Relaxed structures: AgMg2GaS4

In AgMg2GaS4, a fraction x of the S atoms was replaced by Se. Every composition used one cell of 16 atoms with 8 of these sites, and the atoms and the lattice relaxed.

Ag2Mg4Ga2Se3S5 (P1), relaxed in PBEsol (VASP):
16
Lattice="8.1465 -0.0039 0.0218 0.0033 -6.8879 -0.0009 -0.0176 -0.0009 -6.562" pbc="T T T"
Ag 4.14 -4.484 -6.512
Mg 6.112 -1.18 -6.533
Se 1.913 -5.752 -5.852
S 8.109 -2.48 -5.913
S 6.231 -5.707 -5.836
S 4.048 -2.13 -5.645
Mg 6.144 -5.621 -3.39
Ag 0.069 -2.397 -3.436
Ga 4.017 -2.185 -3.359
Mg 1.966 -5.758 -3.279
Se 4.042 -4.446 -2.568
S 2.117 -1.205 -2.559
Se 6.034 -1.156 -2.552
S 8.132 -4.688 -2.36
Ga 8.103 -4.648 -0.075
Mg 2.006 -1.311 -0.107

AgMg2GaSe2S2 (Pmn21), relaxed in PBEsol (VASP):
{"group": "Pmn2_1", "cell": {"a": 8.214, "b": 6.913, "c": 6.603}, "sites": [["Ag", "2a", 0, 0.3584, 0.5267], ["Ga", "2a", 0, 0.6723, 0.0142], ["Mg", "4b", 0.248, 0.1849, 0.9996], ["S", "2a", 0, 0.3589, 0.9037], ["S", "2a", 0, 0.6847, 0.3607], ["Se", "4b", 0.2415, 0.827, 0.8899]]}

Ag2Mg4Ga2Se7S (Pm), relaxed in PBEsol (VASP):
{"group": "Pm", "cell": {"a": 6.733, "b": 8.34, "c": 7.067, "beta": 90.2}, "sites": [["Ag", "1a", 0.5114, 0, 0.6616], ["Ag", "1b", 0.0058, 0.5, 0.3601], ["Ga", "1a", 0.0089, 0, 0.319], ["Ga", "1b", 0.5187, 0.5, 0.6766], ["Mg", "2c", 0.0066, 0.256, 0.819], ["Mg", "2c", 0.5116, 0.2531, 0.1732], ["S", "1b", 0.86, 0.5, 0.6862], ["Se", "1a", 0.3666, 0, 0.3176], ["Se", "1a", 0.8983, 0, 0.6436], ["Se", "1b", 0.395, 0.5, 0.3571], ["Se", "2c", 0.3904, 0.2635, 0.8285], ["Se", "2c", 0.8933, 0.2423, 0.1683]]}

AgMg2GaSe4 (Pmn21), relaxed in PBEsol (VASP):
{"group": "Pmn2_1", "cell": {"a": 8.39, "b": 7.092, "c": 6.793}, "sites": [["Ag", "2a", 0, 0.3399, 0.5103], ["Ga", "2a", 0, 0.6767, 0.0092], ["Mg", "4b", 0.2477, 0.1743, 0.0117], ["Se", "2a", 0, 0.3548, 0.8951], ["Se", "2a", 0, 0.6821, 0.3647], ["Se", "4b", 0.2381, 0.8301, 0.8908]]}
